Relaxed structures: CClN

In CClN at 1.5 GPa, every N atom was replaced by P, As or Sb. Each began in the structure of CClN, and the atoms and the lattice relaxed at 1.5 GPa within its symmetry.

CClN (I4mm), at 1.5 GPa, relaxed in PBEsol+D3(BJ) (SIESTA):
{"group": "I4mm", "cell": {"a": 4.561, "c": 5.486}, "sites": [["C", "2a", 0, 0, 0.0357], ["Cl", "2a", 0, 0, 0.7382], ["N", "2a", 0, 0, 0.2538]]}

CClP (I4mm), at 1.5 GPa, relaxed in HSE06+D3 (VASP):
{"group": "I4mm", "cell": {"a": 4.989, "c": 6.585}, "sites": [["C", "2a", 0, 0, 0.0132], ["Cl", "2a", 0, 0, 0.7684], ["P", "2a", 0, 0, 0.2461]]}

CClP (I4mm), at 1.5 GPa, relaxed in rVV10 (our DFT code):
{"group": "I4mm", "cell": {"a": 4.88, "c": 6.504}, "sites": [["C", "2a", 0, 0, 0.0132], ["Cl", "2a", 0, 0, 0.762], ["P", "2a", 0, 0, 0.2525]]}

CClP (I4mm), at 1.5 GPa, relaxed in r2SCAN+D3(BJ) (our DFT code):
{"group": "I4mm", "cell": {"a": 4.925, "c": 6.519}, "sites": [["C", "2a", 0, 0, 0.013], ["Cl", "2a", 0, 0, 0.7648], ["P", "2a", 0, 0, 0.2499]]}

CClP (I4mm), at 1.5 GPa, relaxed in PBEsol+D3(BJ) (SIESTA):
{"group": "I4mm", "cell": {"a": 4.729, "c": 6.486}, "sites": [["C", "2a", 0, 0, 0.0127], ["Cl", "2a", 0, 0, 0.7594], ["P", "2a", 0, 0, 0.2556]]}

CClAs (I4mm), at 1.5 GPa, relaxed in HSE06+D3 (VASP):
{"group": "I4mm", "cell": {"a": 5.053, "c": 6.736}, "sites": [["As", "2a", 0, 0, 0.2525], ["C", "2a", 0, 0, 0.0075], ["Cl", "2a", 0, 0, 0.7677]]}

CClAs (I4mm), at 1.5 GPa, relaxed in rVV10 (our DFT code):
{"group": "I4mm", "cell": {"a": 4.939, "c": 6.647}, "sites": [["As", "2a", 0, 0, 0.2595], ["C", "2a", 0, 0, 0.0073], ["Cl", "2a", 0, 0, 0.7609]]}

CClAs (I4mm), at 1.5 GPa, relaxed in r2SCAN+D3(BJ) (our DFT code):
{"group": "I4mm", "cell": {"a": 4.99, "c": 6.657}, "sites": [["As", "2a", 0, 0, 0.2561], ["C", "2a", 0, 0, 0.0076], ["Cl", "2a", 0, 0, 0.7641]]}

CClAs (I4mm), at 1.5 GPa, relaxed in PBEsol+D3(BJ) (SIESTA):
{"group": "I4mm", "cell": {"a": 4.808, "c": 6.565}, "sites": [["As", "2a", 0, 0, 0.2639], ["C", "2a", 0, 0, 0.0074], ["Cl", "2a", 0, 0, 0.7564]]}

CClSb (I4mm), at 1.5 GPa, relaxed in HSE06+D3 (VASP):
{"group": "I4mm", "cell": {"a": 5.182, "c": 7.034}, "sites": [["C", "2a", 0, 0, 0.9983], ["Cl", "2a", 0, 0, 0.7674], ["Sb", "2a", 0, 0, 0.262]]}

CClSb (I4mm), at 1.5 GPa, relaxed in rVV10 (our DFT code):
{"group": "I4mm", "cell": {"a": 5.052, "c": 6.943}, "sites": [["C", "2a", 0, 0, 0.9979], ["Cl", "2a", 0, 0, 0.7605], ["Sb", "2a", 0, 0, 0.2693]]}

CClSb (I4mm), at 1.5 GPa, relaxed in r2SCAN+D3(BJ) (our DFT code):
{"group": "I4mm", "cell": {"a": 5.108, "c": 6.965}, "sites": [["C", "2a", 0, 0, 0.9984], ["Cl", "2a", 0, 0, 0.7641], ["Sb", "2a", 0, 0, 0.2652]]}

CClSb (I4mm), at 1.5 GPa, relaxed in PBEsol+D3(BJ) (SIESTA):
{"group": "I4mm", "cell": {"a": 4.867, "c": 6.832}, "sites": [["C", "2a", 0, 0, 0.9985], ["Cl", "2a", 0, 0, 0.7552], ["Sb", "2a", 0, 0, 0.2741]]}
